Relaxed structures: CeO2

In CeO2, one O atom in 32 was replaced by Si or Ge. All runs used one cell of 48 atoms, in which the atoms and the lattice relaxed.

CeO2 (Fm-3m), relaxed in HSE12s:
{"group": "Fm-3m", "cell": {"a": 5.375}, "sites": [["Ce", "4a", 0, 0, 0], ["O", "8c", 0.25, 0.25, 0.25]]}

Si substituting for O in CeO2 (Fm-3m), 1 in 32, spin-polarized, relaxed in PBEsol:
{"group": "R3m", "cell": {"a": 15.337, "c": 9.719}, "sites": [["Ce", "3a", 0, 0, 0.6758], ["Ce", "9b", 0.0014, 0.5007, 0.753], ["Ce", "9b", 0.0882, 0.1764, 0.4085], ["Ce", "9b", 0.1791, 0.0896, 0.1066], ["Ce", "18c", 0.0035, 0.2546, 0.7473], ["O", "3a", 0, 0, 0.4613], ["O", "9b", 0.0079, 0.5039, 0.5085], ["O", "9b", 0.0831, 0.1662, 0.6493], ["O", "9b", 0.0838, 0.1675, 0.1714], ["O", "9b", 0.1154, 0.0577, 0.871], ["O", "9b", 0.1733, 0.3466, 0.3407], ["O", "9b", 0.1743, 0.0872, 0.3361], ["O", "18c", 0.0791, 0.4124, 0.1621], ["O", "18c", 0.089, 0.4138, 0.6677], ["Si", "3a", 0, 0, 0.944]]}

Ge substituting for O in CeO2 (Fm-3m), 1 in 32, spin-polarized, relaxed in PBEsol:
{"group": "R3m", "cell": {"a": 15.343, "c": 9.704}, "sites": [["Ce", "3a", 0, 0, 0.6788], ["Ce", "9b", 0.0018, 0.5009, 0.7548], ["Ce", "9b", 0.0878, 0.1756, 0.4088], ["Ce", "9b", 0.1832, 0.0916, 0.1069], ["Ce", "18c", 0.0021, 0.2523, 0.7489], ["Ge", "3a", 0, 0, 0.9542], ["O", "3a", 0, 0, 0.4622], ["O", "9b", 0.0104, 0.5052, 0.5105], ["O", "9b", 0.0832, 0.1664, 0.6481], ["O", "9b", 0.0832, 0.1664, 0.1701], ["O", "9b", 0.1229, 0.0615, 0.8619], ["O", "9b", 0.1725, 0.3449, 0.3399], ["O", "9b", 0.1751, 0.0876, 0.3356], ["O", "18c", 0.0794, 0.4126, 0.1628], ["O", "18c", 0.0887, 0.4123, 0.6698]]}
